Relaxed structures: Zr4Co7Ge3Si3

One point defect at a time was put into Zr4Co7Ge3Si3: Si-on-Co antisite (6-fold site); Co-on-Zr antisite (13-fold site). The perfect cell has 34 atoms. Its lattice was held, and the atoms relaxed.

A neutral Si-on-Co antisite (6-fold site) in Zr4Co7Ge3Si3 (R3m), 34-atom cell, relaxed in r2SCAN:
{"group": "R3m", "cell": {"a": 10.968, "c": 13.46}, "sites": [["Co", "3a", 0, 0, 0.0158], ["Co", "18c", 0.0819, 0.4149, 0.4163], ["Co", "18c", 0.0849, 0.4169, 0.9148], ["Ge", "9b", 0.1033, 0.2067, 0.8914], ["Ge", "9b", 0.1053, 0.2106, 0.3909], ["Si", "3a", 0, 0, 0.5204], ["Si", "9b", 0.2168, 0.4336, 0.2807], ["Si", "9b", 0.2212, 0.4423, 0.775], ["Zr", "3a", 0, 0, 0.2339], ["Zr", "3a", 0, 0, 0.7337], ["Zr", "9b", 0.0068, 0.5034, 0.2502], ["Zr", "9b", 0.0105, 0.5052, 0.7485]]}

A neutral Si-on-Co antisite (6-fold site) in Zr4Co7Ge3Si3 (R3m), 34-atom cell, relaxed in PBEsol:
{"group": "R3m", "cell": {"a": 10.911, "c": 13.389}, "sites": [["Co", "3a", 0, 0, 0.0149], ["Co", "18c", 0.0821, 0.4146, 0.4165], ["Co", "18c", 0.0852, 0.4167, 0.9148], ["Ge", "9b", 0.1025, 0.2051, 0.892], ["Ge", "9b", 0.1041, 0.2082, 0.3912], ["Si", "3a", 0, 0, 0.5217], ["Si", "9b", 0.217, 0.4339, 0.2801], ["Si", "9b", 0.2216, 0.4433, 0.774], ["Zr", "3a", 0, 0, 0.234], ["Zr", "3a", 0, 0, 0.734], ["Zr", "9b", 0.0077, 0.5038, 0.2498], ["Zr", "9b", 0.0095, 0.5048, 0.7487]]}

A neutral Co-on-Zr antisite (13-fold site) in Zr4Co7Ge3Si3 (R3m), 34-atom cell, spin-polarized, relaxed in r2SCAN:
{"group": "R3m", "cell": {"a": 10.968, "c": 13.46}, "sites": [["Co", "3a", 0, 0, 0.0197], ["Co", "3a", 0, 0, 0.5045], ["Co", "3a", 0, 0, 0.7074], ["Co", "18c", 0.0005, 0.2533, 0.2498], ["Co", "18c", 0.0006, 0.2469, 0.7504], ["Ge", "9b", 0.0986, 0.1971, 0.8913], ["Ge", "9b", 0.1059, 0.2118, 0.3927], ["Si", "9b", 0.2127, 0.1063, 0.6108], ["Si", "9b", 0.2213, 0.4427, 0.7786], ["Zr", "3a", 0, 0, 0.2412], ["Zr", "9b", 0.0049, 0.5025, 0.7506], ["Zr", "9b", 0.0051, 0.5025, 0.2512]]}

A neutral Co-on-Zr antisite (13-fold site) in Zr4Co7Ge3Si3 (R3m), 34-atom cell, spin-polarized, relaxed in PBEsol:
{"group": "R3m", "cell": {"a": 10.911, "c": 13.389}, "sites": [["Co", "3a", 0, 0, 0.0196], ["Co", "3a", 0, 0, 0.5046], ["Co", "3a", 0, 0, 0.7088], ["Co", "18c", 0.0002, 0.2463, 0.7503], ["Co", "18c", 0.0005, 0.2534, 0.2499], ["Ge", "9b", 0.0973, 0.1945, 0.8905], ["Ge", "9b", 0.1057, 0.2113, 0.393], ["Si", "9b", 0.2109, 0.1054, 0.6111], ["Si", "9b", 0.2216, 0.4431, 0.7785], ["Zr", "3a", 0, 0, 0.2416], ["Zr", "9b", 0.0049, 0.5024, 0.2514], ["Zr", "9b", 0.0052, 0.5026, 0.7504]]}
